Ta2MoCN2 (C2)

This crystal was built from W2MoCN2 (C2; itself made from WN by substitution) by replacing W by Ta.

Method
The geometry is from r2SCAN (VASP, 520 eV cutoff) under symmetry constraints. Values from the machine-learned potential SevenNet-l3i5 follow a separate relaxation.

Computing times, on virtual CPUs of a shared Intel Xeon server
Method | k-points | One run
r2SCAN (VASP) | 10×10×10 | not given
r2SCAN (GPAW) | 10×10×10 | 5.1 min on 8 CPUs
rSCAN (Quantum ESPRESSO) | 10×10×10 | not given
SevenNet-l3i5 | n/a | under 1 s on 1 CPU
One run is the wall time to compute the 6-atom cell from scratch, at fixed geometry with those k-points, plus any analysis of its bands, orbitals and charges, which differs between methods.

The formation energy's elemental references include diamond-cubic C. The density of states is a broadened average over interpolated bands, and can be 20% or more from the value at the Fermi level itself.

Structure
The crystal is monoclinic (C2). Its primitive cell in POSCAR format:
Ta2MoCN2
1.0
3.2209 -2.5497 0.051
3.2209 2.5497 0.051
-1.2616 0 3.8965
C N Mo Ta
1 2 1 2
Direct
0.0022 0.9978 0
0.6645 0.6668 0.3291
0.3332 0.3355 0.6709
0.8331 0.1669 0.5
0.1652 0.4982 0.1679
0.5018 0.8348 0.8321

Stability
At 0 K, SevenNet-l3i5 finds no imaginary vibration in a supercell of 48 atoms.

Properties
Method | Formation energy (eV/atom) | Volume per atom (Å³) | Bulk modulus (GPa) | Density of states at E_F (states/eV per atom)
r2SCAN | −0.944 | 10.72 | n/a | 0.05
SevenNet-l3i5 | −0.711 | 10.82 | 318 | n/a

It has no band gap in r2SCAN, and the states at the Fermi level are mainly Ta d and Mo d.